Relaxed structures: In5Ga2Sb3As4

A uniaxial stress strained In5Ga2Sb3As4 along [0001]. Positive strain is tensile. Indices refer to the conventional cell of the ordered crystal (R3m). The atoms and the rest of the lattice relaxed, so that the only stress is the imposed one.

In5Ga2Sb3As4 (R3m), relaxed in BEEF-vdW (VASP):
{"group": "R3m", "cell": {"a": 4.463, "c": 76.636}, "sites": [["As", "3a", 0, 0, 0.2824], ["As", "3a", 0, 0, 0.4281], ["As", "3a", 0, 0, 0.7149], ["As", "3a", 0, 0, 0.8603], ["Ga", "3a", 0, 0, 0.6067], ["Ga", "3a", 0, 0, 0.893], ["In", "3a", 0, 0, 0.0368], ["In", "3a", 0, 0, 0.1822], ["In", "3a", 0, 0, 0.3176], ["In", "3a", 0, 0, 0.4632], ["In", "3a", 0, 0, 0.7501], ["Sb", "3a", 0, 0, 0.1445], ["Sb", "3a", 0, 0, 0.5712], ["Sb", "3a", 0, 0, 0.9991]]}

In5Ga2Sb3As4 (R3m), relaxed in r2SCAN+D3(BJ) (our DFT code):
{"group": "R3m", "cell": {"a": 4.349, "c": 74.788}, "sites": [["As", "3a", 0, 0, 0.2824], ["As", "3a", 0, 0, 0.4281], ["As", "3a", 0, 0, 0.7148], ["As", "3a", 0, 0, 0.8603], ["Ga", "3a", 0, 0, 0.6067], ["Ga", "3a", 0, 0, 0.8931], ["In", "3a", 0, 0, 0.0367], ["In", "3a", 0, 0, 0.1823], ["In", "3a", 0, 0, 0.3175], ["In", "3a", 0, 0, 0.4631], ["In", "3a", 0, 0, 0.7501], ["Sb", "3a", 0, 0, 0.1446], ["Sb", "3a", 0, 0, 0.5712], ["Sb", "3a", 0, 0, 0.9991]]}

In5Ga2Sb3As4 (R3m), relaxed in HSE06 (our DFT code):
{"group": "R3m", "cell": {"a": 4.371, "c": 75.182}, "sites": [["As", "3a", 0, 0, 0.1399], ["As", "3a", 0, 0, 0.2851], ["As", "3a", 0, 0, 0.5719], ["As", "3a", 0, 0, 0.7173], ["Ga", "3a", 0, 0, 0.1071], ["Ga", "3a", 0, 0, 0.3934], ["In", "3a", 0, 0, 0.2499], ["In", "3a", 0, 0, 0.5368], ["In", "3a", 0, 0, 0.6821], ["In", "3a", 0, 0, 0.818], ["In", "3a", 0, 0, 0.9633], ["Sb", "3a", 0, 0, 0.0008], ["Sb", "3a", 0, 0, 0.4289], ["Sb", "3a", 0, 0, 0.8556]]}

In5Ga2Sb3As4 (R3m), -1.2% uniaxial strain along [0001], relaxed in r2SCAN (our DFT code):
{"group": "R3m", "cell": {"a": 4.385, "c": 74.25}, "sites": [["As", "3a", 0, 0, 0.1398], ["As", "3a", 0, 0, 0.2853], ["As", "3a", 0, 0, 0.572], ["As", "3a", 0, 0, 0.7177], ["Ga", "3a", 0, 0, 0.1068], ["Ga", "3a", 0, 0, 0.3932], ["In", "3a", 0, 0, 0.2498], ["In", "3a", 0, 0, 0.5367], ["In", "3a", 0, 0, 0.6823], ["In", "3a", 0, 0, 0.8177], ["In", "3a", 0, 0, 0.9632], ["Sb", "3a", 0, 0, 0.001], ["Sb", "3a", 0, 0, 0.4289], ["Sb", "3a", 0, 0, 0.8555]]}

In5Ga2Sb3As4 (R3m), -1.2% uniaxial strain along [0001], relaxed in PBEsol (our DFT code):
{"group": "R3m", "cell": {"a": 4.368, "c": 73.929}, "sites": [["As", "3a", 0, 0, 0.2822], ["As", "3a", 0, 0, 0.4279], ["As", "3a", 0, 0, 0.7147], ["As", "3a", 0, 0, 0.8602], ["Ga", "3a", 0, 0, 0.6069], ["Ga", "3a", 0, 0, 0.8932], ["In", "3a", 0, 0, 0.0368], ["In", "3a", 0, 0, 0.1824], ["In", "3a", 0, 0, 0.3176], ["In", "3a", 0, 0, 0.4633], ["In", "3a", 0, 0, 0.7502], ["Sb", "3a", 0, 0, 0.1445], ["Sb", "3a", 0, 0, 0.5711], ["Sb", "3a", 0, 0, 0.999]]}

In5Ga2Sb3As4 (R3m), -1.2% uniaxial strain along [0001], relaxed in r2SCAN+D3(BJ) (our DFT code):
{"group": "R3m", "cell": {"a": 4.362, "c": 73.893}, "sites": [["As", "3a", 0, 0, 0.2822], ["As", "3a", 0, 0, 0.4279], ["As", "3a", 0, 0, 0.7147], ["As", "3a", 0, 0, 0.8602], ["Ga", "3a", 0, 0, 0.6068], ["Ga", "3a", 0, 0, 0.8932], ["In", "3a", 0, 0, 0.0368], ["In", "3a", 0, 0, 0.1824], ["In", "3a", 0, 0, 0.3176], ["In", "3a", 0, 0, 0.4632], ["In", "3a", 0, 0, 0.7502], ["Sb", "3a", 0, 0, 0.1445], ["Sb", "3a", 0, 0, 0.5711], ["Sb", "3a", 0, 0, 0.999]]}

In5Ga2Sb3As4 (R3m), -1.2% uniaxial strain along [0001], relaxed in HSE06 (our DFT code):
{"group": "R3m", "cell": {"a": 4.383, "c": 74.284}, "sites": [["As", "3a", 0, 0, 0.2828], ["As", "3a", 0, 0, 0.428], ["As", "3a", 0, 0, 0.7147], ["As", "3a", 0, 0, 0.8599], ["Ga", "3a", 0, 0, 0.6066], ["Ga", "3a", 0, 0, 0.893], ["In", "3a", 0, 0, 0.0369], ["In", "3a", 0, 0, 0.182], ["In", "3a", 0, 0, 0.3182], ["In", "3a", 0, 0, 0.4633], ["In", "3a", 0, 0, 0.7502], ["Sb", "3a", 0, 0, 0.1443], ["Sb", "3a", 0, 0, 0.571], ["Sb", "3a", 0, 0, 0.9991]]}

In5Ga2Sb3As4 (R3m), -2.4% uniaxial strain along [0001], relaxed in r2SCAN (our DFT code):
{"group": "R3m", "cell": {"a": 4.398, "c": 73.348}, "sites": [["As", "3a", 0, 0, 0.14], ["As", "3a", 0, 0, 0.2854], ["As", "3a", 0, 0, 0.5722], ["As", "3a", 0, 0, 0.7178], ["Ga", "3a", 0, 0, 0.1067], ["Ga", "3a", 0, 0, 0.3931], ["In", "3a", 0, 0, 0.2497], ["In", "3a", 0, 0, 0.5366], ["In", "3a", 0, 0, 0.6822], ["In", "3a", 0, 0, 0.8175], ["In", "3a", 0, 0, 0.963], ["Sb", "3a", 0, 0, 0.0011], ["Sb", "3a", 0, 0, 0.429], ["Sb", "3a", 0, 0, 0.8556]]}

In5Ga2Sb3As4 (R3m), -2.4% uniaxial strain along [0001], relaxed in PBEsol (our DFT code):
{"group": "R3m", "cell": {"a": 4.382, "c": 73.031}, "sites": [["As", "3a", 0, 0, 0.14], ["As", "3a", 0, 0, 0.2855], ["As", "3a", 0, 0, 0.5722], ["As", "3a", 0, 0, 0.718], ["Ga", "3a", 0, 0, 0.1066], ["Ga", "3a", 0, 0, 0.393], ["In", "3a", 0, 0, 0.2497], ["In", "3a", 0, 0, 0.5366], ["In", "3a", 0, 0, 0.6823], ["In", "3a", 0, 0, 0.8175], ["In", "3a", 0, 0, 0.963], ["Sb", "3a", 0, 0, 0.0011], ["Sb", "3a", 0, 0, 0.429], ["Sb", "3a", 0, 0, 0.8556]]}

In5Ga2Sb3As4 (R3m), -2.4% uniaxial strain along [0001], relaxed in r2SCAN+D3(BJ) (our DFT code):
{"group": "R3m", "cell": {"a": 4.375, "c": 72.996}, "sites": [["As", "3a", 0, 0, 0.2821], ["As", "3a", 0, 0, 0.4278], ["As", "3a", 0, 0, 0.7146], ["As", "3a", 0, 0, 0.8601], ["Ga", "3a", 0, 0, 0.607], ["Ga", "3a", 0, 0, 0.8933], ["In", "3a", 0, 0, 0.037], ["In", "3a", 0, 0, 0.1825], ["In", "3a", 0, 0, 0.3177], ["In", "3a", 0, 0, 0.4634], ["In", "3a", 0, 0, 0.7503], ["Sb", "3a", 0, 0, 0.1444], ["Sb", "3a", 0, 0, 0.571], ["Sb", "3a", 0, 0, 0.9989]]}

In5Ga2Sb3As4 (R3m), -2.4% uniaxial strain along [0001], relaxed in HSE06 (our DFT code):
{"group": "R3m", "cell": {"a": 4.396, "c": 73.382}, "sites": [["As", "3a", 0, 0, 0.1402], ["As", "3a", 0, 0, 0.2854], ["As", "3a", 0, 0, 0.5722], ["As", "3a", 0, 0, 0.7174], ["Ga", "3a", 0, 0, 0.1069], ["Ga", "3a", 0, 0, 0.3932], ["In", "3a", 0, 0, 0.2497], ["In", "3a", 0, 0, 0.5366], ["In", "3a", 0, 0, 0.6816], ["In", "3a", 0, 0, 0.8179], ["In", "3a", 0, 0, 0.963], ["Sb", "3a", 0, 0, 0.001], ["Sb", "3a", 0, 0, 0.4291], ["Sb", "3a", 0, 0, 0.8559]]}

In5Ga2Sb3As4 (R3m), -3.6% uniaxial strain along [0001], relaxed in r2SCAN (our DFT code):
{"group": "R3m", "cell": {"a": 4.412, "c": 72.446}, "sites": [["As", "3a", 0, 0, 0.1401], ["As", "3a", 0, 0, 0.2856], ["As", "3a", 0, 0, 0.5724], ["As", "3a", 0, 0, 0.718], ["Ga", "3a", 0, 0, 0.1066], ["Ga", "3a", 0, 0, 0.3929], ["In", "3a", 0, 0, 0.2496], ["In", "3a", 0, 0, 0.5365], ["In", "3a", 0, 0, 0.6821], ["In", "3a", 0, 0, 0.8174], ["In", "3a", 0, 0, 0.9629], ["Sb", "3a", 0, 0, 0.0012], ["Sb", "3a", 0, 0, 0.4291], ["Sb", "3a", 0, 0, 0.8558]]}

In5Ga2Sb3As4 (R3m), -3.6% uniaxial strain along [0001], relaxed in PBEsol (our DFT code):
{"group": "R3m", "cell": {"a": 4.396, "c": 72.133}, "sites": [["As", "3a", 0, 0, 0.1401], ["As", "3a", 0, 0, 0.2856], ["As", "3a", 0, 0, 0.5724], ["As", "3a", 0, 0, 0.7181], ["Ga", "3a", 0, 0, 0.1065], ["Ga", "3a", 0, 0, 0.3928], ["In", "3a", 0, 0, 0.2495], ["In", "3a", 0, 0, 0.5365], ["In", "3a", 0, 0, 0.6821], ["In", "3a", 0, 0, 0.8173], ["In", "3a", 0, 0, 0.9629], ["Sb", "3a", 0, 0, 0.0012], ["Sb", "3a", 0, 0, 0.4291], ["Sb", "3a", 0, 0, 0.8557]]}

In5Ga2Sb3As4 (R3m), -3.6% uniaxial strain along [0001], relaxed in BEEF-vdW (VASP):
{"group": "R3m", "cell": {"a": 4.502, "c": 73.878}, "sites": [["As", "3a", 0, 0, 0.1401], ["As", "3a", 0, 0, 0.2855], ["As", "3a", 0, 0, 0.5723], ["As", "3a", 0, 0, 0.7179], ["Ga", "3a", 0, 0, 0.1066], ["Ga", "3a", 0, 0, 0.393], ["In", "3a", 0, 0, 0.2495], ["In", "3a", 0, 0, 0.5364], ["In", "3a", 0, 0, 0.682], ["In", "3a", 0, 0, 0.8175], ["In", "3a", 0, 0, 0.9629], ["Sb", "3a", 0, 0, 0.0012], ["Sb", "3a", 0, 0, 0.4291], ["Sb", "3a", 0, 0, 0.8558]]}

In5Ga2Sb3As4 (R3m), -3.6% uniaxial strain along [0001], relaxed in r2SCAN+D3(BJ) (our DFT code):
{"group": "R3m", "cell": {"a": 4.389, "c": 72.098}, "sites": [["As", "3a", 0, 0, 0.1401], ["As", "3a", 0, 0, 0.2856], ["As", "3a", 0, 0, 0.5724], ["As", "3a", 0, 0, 0.7181], ["Ga", "3a", 0, 0, 0.1065], ["Ga", "3a", 0, 0, 0.3929], ["In", "3a", 0, 0, 0.2496], ["In", "3a", 0, 0, 0.5365], ["In", "3a", 0, 0, 0.6821], ["In", "3a", 0, 0, 0.8174], ["In", "3a", 0, 0, 0.9629], ["Sb", "3a", 0, 0, 0.0012], ["Sb", "3a", 0, 0, 0.4291], ["Sb", "3a", 0, 0, 0.8557]]}

In5Ga2Sb3As4 (R3m), -3.6% uniaxial strain along [0001], relaxed in HSE06 (our DFT code):
{"group": "R3m", "cell": {"a": 4.41, "c": 72.48}, "sites": [["As", "3a", 0, 0, 0.1404], ["As", "3a", 0, 0, 0.2856], ["As", "3a", 0, 0, 0.5723], ["As", "3a", 0, 0, 0.7175], ["Ga", "3a", 0, 0, 0.1068], ["Ga", "3a", 0, 0, 0.393], ["In", "3a", 0, 0, 0.2496], ["In", "3a", 0, 0, 0.5365], ["In", "3a", 0, 0, 0.6815], ["In", "3a", 0, 0, 0.8178], ["In", "3a", 0, 0, 0.9629], ["Sb", "3a", 0, 0, 0.0011], ["Sb", "3a", 0, 0, 0.4291], ["Sb", "3a", 0, 0, 0.856]]}

In5Ga2Sb3As4 (R3m), -3.6% uniaxial strain along [0001], other dimensions held, relaxed in r2SCAN (our DFT code):
{"group": "R3m", "cell": {"a": 4.373, "c": 72.446}, "sites": [["As", "3a", 0, 0, 0.14], ["As", "3a", 0, 0, 0.2855], ["As", "3a", 0, 0, 0.5723], ["As", "3a", 0, 0, 0.718], ["Ga", "3a", 0, 0, 0.1066], ["Ga", "3a", 0, 0, 0.393], ["In", "3a", 0, 0, 0.2496], ["In", "3a", 0, 0, 0.5366], ["In", "3a", 0, 0, 0.6822], ["In", "3a", 0, 0, 0.8174], ["In", "3a", 0, 0, 0.963], ["Sb", "3a", 0, 0, 0.0011], ["Sb", "3a", 0, 0, 0.429], ["Sb", "3a", 0, 0, 0.8556]]}

In5Ga2Sb3As4 (R3m), -3.6% uniaxial strain along [0001], other dimensions held, relaxed in PBEsol (our DFT code):
{"group": "R3m", "cell": {"a": 4.355, "c": 72.133}, "sites": [["As", "3a", 0, 0, 0.2818], ["As", "3a", 0, 0, 0.4277], ["As", "3a", 0, 0, 0.7144], ["As", "3a", 0, 0, 0.86], ["Ga", "3a", 0, 0, 0.6071], ["Ga", "3a", 0, 0, 0.8935], ["In", "3a", 0, 0, 0.037], ["In", "3a", 0, 0, 0.1826], ["In", "3a", 0, 0, 0.3177], ["In", "3a", 0, 0, 0.4634], ["In", "3a", 0, 0, 0.7504], ["Sb", "3a", 0, 0, 0.1444], ["Sb", "3a", 0, 0, 0.571], ["Sb", "3a", 0, 0, 0.9989]]}

In5Ga2Sb3As4 (R3m), -3.6% uniaxial strain along [0001], other dimensions held, relaxed in r2SCAN+D3(BJ) (our DFT code):
{"group": "R3m", "cell": {"a": 4.349, "c": 72.098}, "sites": [["As", "3a", 0, 0, 0.2819], ["As", "3a", 0, 0, 0.4277], ["As", "3a", 0, 0, 0.7145], ["As", "3a", 0, 0, 0.86], ["Ga", "3a", 0, 0, 0.6071], ["Ga", "3a", 0, 0, 0.8934], ["In", "3a", 0, 0, 0.037], ["In", "3a", 0, 0, 0.1826], ["In", "3a", 0, 0, 0.3177], ["In", "3a", 0, 0, 0.4634], ["In", "3a", 0, 0, 0.7504], ["Sb", "3a", 0, 0, 0.1444], ["Sb", "3a", 0, 0, 0.571], ["Sb", "3a", 0, 0, 0.9989]]}

In5Ga2Sb3As4 (R3m), -3.6% uniaxial strain along [0001], other dimensions held, relaxed in HSE06 (our DFT code):
{"group": "R3m", "cell": {"a": 4.371, "c": 72.48}, "sites": [["As", "3a", 0, 0, 0.1403], ["As", "3a", 0, 0, 0.2855], ["As", "3a", 0, 0, 0.5723], ["As", "3a", 0, 0, 0.7175], ["Ga", "3a", 0, 0, 0.1068], ["Ga", "3a", 0, 0, 0.3931], ["In", "3a", 0, 0, 0.2496], ["In", "3a", 0, 0, 0.5366], ["In", "3a", 0, 0, 0.6817], ["In", "3a", 0, 0, 0.8178], ["In", "3a", 0, 0, 0.9629], ["Sb", "3a", 0, 0, 0.001], ["Sb", "3a", 0, 0, 0.4291], ["Sb", "3a", 0, 0, 0.8559]]}
